Relaxed structures: PbTiO3

A uniaxial stress strained PbTiO3 along [110]. Positive strain is tensile. The atoms and the rest of the lattice relaxed, so that the only stress is the imposed one.

PbTiO3 (P4mm), -0.75% uniaxial strain along [110], relaxed in PBE (VASP):
{"group": "Cmm2", "cell": {"a": 5.392, "b": 5.431, "c": 4.799}, "sites": [["O", "2b", 0, 0.5, 0.0372], ["O", "4c", 0.25, 0.25, 0.5134], ["Pb", "2a", 0, 0, 0.8444], ["Ti", "2b", 0, 0.5, 0.4014]]}

PbTiO3 (P4mm), +0.75% uniaxial strain along [110], relaxed in PBE (VASP):
{"group": "Cmm2", "cell": {"a": 5.435, "b": 5.474, "c": 4.721}, "sites": [["O", "2b", 0, 0.5, 0.9659], ["O", "4c", 0.25, 0.25, 0.4873], ["Pb", "2a", 0, 0, 0.1537], ["Ti", "2b", 0, 0.5, 0.596]]}

PbTiO3 (P4mm), +1.5% uniaxial strain along [110], other dimensions held, relaxed in PBE (VASP):
{"group": "Cmm2", "cell": {"a": 5.433, "b": 5.515, "c": 4.761}, "sites": [["O", "2b", 0, 0.5, 0.9621], ["O", "4c", 0.25, 0.25, 0.4869], ["Pb", "2a", 0, 0, 0.1583], ["Ti", "2b", 0, 0.5, 0.5962]]}
